Relaxed structures: In3GaP2As2

In In3GaP2As2, every Ga atom was replaced by B or Al. Each began in the structure of In3GaP2As2, and the atoms and the lattice relaxed within its symmetry.

In3GaP2As2 (Pmm2), relaxed in r2SCAN (VASP):
{"group": "Pmm2", "cell": {"a": 4.153, "b": 8.354, "c": 5.898}, "sites": [["As", "2h", 0.5, 0.2623, 0.4891], ["Ga", "1d", 0.5, 0.5, 0.245], ["In", "1c", 0.5, 0, 0.2412], ["In", "2g", 0, 0.2585, 0.7588], ["P", "1a", 0, 0, 0.9902], ["P", "1b", 0, 0.5, 0.0279]]}

In3GaP2As2 (Pmm2), relaxed in PBEsol (VASP):
{"group": "Pmm2", "cell": {"a": 4.14, "b": 8.327, "c": 5.875}, "sites": [["As", "2h", 0.5, 0.2621, 0.4891], ["Ga", "1d", 0.5, 0.5, 0.2443], ["In", "1c", 0.5, 0, 0.241], ["In", "2g", 0, 0.2586, 0.7592], ["P", "1a", 0, 0, 0.9902], ["P", "1b", 0, 0.5, 0.0279]]}

In3GaP2As2 (Pmm2), relaxed in LAK (VASP):
{"group": "Pmm2", "cell": {"a": 4.216, "b": 8.464, "c": 5.994}, "sites": [["As", "2h", 0.5, 0.2622, 0.4895], ["Ga", "1d", 0.5, 0.5, 0.2444], ["In", "1c", 0.5, 0, 0.2408], ["In", "2g", 0, 0.2587, 0.759], ["P", "1a", 0, 0, 0.9907], ["P", "1b", 0, 0.5, 0.0271]]}

In3GaP2As2 (Pmm2), relaxed in LDA (CP2K):
{"group": "Pmm2", "cell": {"a": 4.112, "b": 8.27, "c": 5.838}, "sites": [["As", "2h", 0.5, 0.2622, 0.4892], ["Ga", "1d", 0.5, 0.5, 0.2441], ["In", "1c", 0.5, 0, 0.2416], ["In", "2g", 0, 0.2585, 0.7589], ["P", "1a", 0, 0, 0.9904], ["P", "1b", 0, 0.5, 0.0278]]}

In3BP2As2 (Pmm2), relaxed in PBEsol (VASP):
{"group": "Pmm2", "cell": {"a": 3.917, "b": 8.033, "c": 5.731}, "sites": [["As", "2h", 0.5, 0.2875, 0.4668], ["B", "1d", 0.5, 0.5, 0.2582], ["In", "1c", 0.5, 0, 0.2386], ["In", "2g", 0, 0.2773, 0.763], ["P", "1a", 0, 0, 0.9653], ["P", "1b", 0, 0.5, 0.0783]]}

In3BP2As2 (Pmm2), relaxed in LAK (VASP):
{"group": "Pmm2", "cell": {"a": 4.005, "b": 8.169, "c": 5.832}, "sites": [["As", "2h", 0.5, 0.2874, 0.4678], ["B", "1d", 0.5, 0.5, 0.2617], ["In", "1c", 0.5, 0, 0.2365], ["In", "2g", 0, 0.2749, 0.7622], ["P", "1a", 0, 0, 0.9681], ["P", "1b", 0, 0.5, 0.0737]]}

In3BP2As2 (Pmm2), relaxed in LDA (CP2K):
{"group": "Pmm2", "cell": {"a": 3.892, "b": 7.973, "c": 5.691}, "sites": [["As", "2h", 0.5, 0.2876, 0.467], ["B", "1d", 0.5, 0.5, 0.2583], ["In", "1c", 0.5, 0, 0.239], ["In", "2g", 0, 0.2773, 0.7624], ["P", "1a", 0, 0, 0.9656], ["P", "1b", 0, 0.5, 0.0783]]}

In3AlP2As2 (Pmm2), relaxed in r2SCAN (VASP):
{"group": "Pmm2", "cell": {"a": 4.155, "b": 8.351, "c": 5.891}, "sites": [["Al", "1d", 0.5, 0.5, 0.2432], ["As", "2h", 0.5, 0.2631, 0.4885], ["In", "1c", 0.5, 0, 0.2424], ["In", "2g", 0, 0.2581, 0.7585], ["P", "1a", 0, 0, 0.9911], ["P", "1b", 0, 0.5, 0.0292]]}

In3AlP2As2 (Pmm2), relaxed in PBEsol (VASP):
{"group": "Pmm2", "cell": {"a": 4.147, "b": 8.329, "c": 5.869}, "sites": [["Al", "1d", 0.5, 0.5, 0.2423], ["As", "2h", 0.5, 0.2625, 0.489], ["In", "1c", 0.5, 0, 0.2421], ["In", "2g", 0, 0.2579, 0.7589], ["P", "1a", 0, 0, 0.9915], ["P", "1b", 0, 0.5, 0.0283]]}

In3AlP2As2 (Pmm2), relaxed in LAK (VASP):
{"group": "Pmm2", "cell": {"a": 4.207, "b": 8.452, "c": 5.979}, "sites": [["Al", "1d", 0.5, 0.5, 0.2435], ["As", "2h", 0.5, 0.2639, 0.4881], ["In", "1c", 0.5, 0, 0.2414], ["In", "2g", 0, 0.2591, 0.7586], ["P", "1a", 0, 0, 0.9903], ["P", "1b", 0, 0.5, 0.0312]]}
